Relaxed structures: CsPbI3

The crystal structure of CsPbI3 was changed from Pnma to Amm2, Pm-3m or I4/mcm. The composition was held, and the atoms and the lattice relaxed within each structure's symmetry.

CsPbI3 (I4/mcm), relaxed in PBEsol (VASP):
{"group": "I4/mcm", "cell": {"a": 8.614, "c": 12.697}, "sites": [["Cs", "4b", 0, 0.5, 0.25], ["I", "4a", 0, 0, 0.25], ["I", "8h", 0.1818, 0.3182, 0.5], ["Pb", "4c", 0, 0, 0]]}
